Relaxed structures: SnGe4C

Superlattices of SnGe4C and SnSi4C were built with (010) interfaces. Each has n planes of Ge and then n of Si, and n was varied. Indices refer to the conventional cell of the ordered crystal (Cm). Each stands free: its atoms and lattice relaxed, so the two kinds of layer share one in-plane lattice. The two pure crystals are given unstrained, in the same structure.

SnSi2Ge2C (Pm), 1 + 1 superlattice, relaxed in PBEsol (Quantum ESPRESSO):
{"group": "Pm", "cell": {"a": 5.399, "b": 3.682, "c": 11.451, "beta": 90.58}, "sites": [["C", "1a", 0.9943, 0, 0.0155], ["C", "1b", 0.4764, 0.5, 0.5082], ["Ge", "1b", 0.4784, 0.5, 0.1557], ["Ge", "1b", 0.5444, 0.5, 0.8344], ["Ge", "1b", 0.7224, 0.5, 0.6396], ["Ge", "1b", 0.8024, 0.5, 0.0095], ["Si", "1a", 0.043, 0, 0.3371], ["Si", "1a", 0.2074, 0, 0.1468], ["Si", "1a", 0.3076, 0, 0.5023], ["Si", "1a", 0.9967, 0, 0.6461], ["Sn", "1a", 0.2073, 0, 0.8514], ["Sn", "1b", 0.7196, 0.5, 0.3536]]}

SnSi2Ge2C (Pc), 2 + 2 superlattice, relaxed in PBEsol (Quantum ESPRESSO):
{"group": "Pc", "cell": {"a": 5.4, "b": 7.405, "c": 12.593, "beta": 114.88}, "sites": [["C", "2a", 0.0256, 0.1425, 0.0102], ["C", "2a", 0.0258, 0.3936, 0.5136], ["Ge", "2a", 0.199, 0.1228, 0.5067], ["Ge", "2a", 0.3084, 0.1257, 0.3377], ["Ge", "2a", 0.675, 0.1314, 0.6512], ["Ge", "2a", 0.9265, 0.1349, 0.1451], ["Si", "2a", 0.1992, 0.375, 0.0049], ["Si", "2a", 0.2782, 0.3778, 0.834], ["Si", "2a", 0.6538, 0.3815, 0.1505], ["Si", "2a", 0.9311, 0.3853, 0.6416], ["Sn", "2a", 0.6369, 0.1383, 0.8515], ["Sn", "2a", 0.6404, 0.3862, 0.3531]]}

SnSi4C (Cm), relaxed in r2SCAN (VASP):
{"group": "Cm", "cell": {"a": 12.437, "b": 3.628, "c": 5.313, "beta": 114.7}, "sites": [["C", "2a", 0.0144, 0, 0.0316], ["Si", "2a", 0.0059, 0.5, 0.2044], ["Si", "2a", 0.1434, 0, 0.9286], ["Si", "2a", 0.1495, 0.5, 0.6641], ["Si", "2a", 0.3356, 0, 0.2872], ["Sn", "2a", 0.3512, 0.5, 0.634]]}

SnSi4C (Cm), relaxed in PBEsol (Quantum ESPRESSO):
{"group": "Cm", "cell": {"a": 12.462, "b": 3.555, "c": 5.322, "beta": 114.54}, "sites": [["C", "2a", 0.0147, 0, 0.0333], ["Si", "2a", 0.0065, 0.5, 0.2028], ["Si", "2a", 0.1431, 0, 0.9304], ["Si", "2a", 0.1484, 0.5, 0.6609], ["Si", "2a", 0.3355, 0, 0.2818], ["Sn", "2a", 0.3517, 0.5, 0.6408]]}
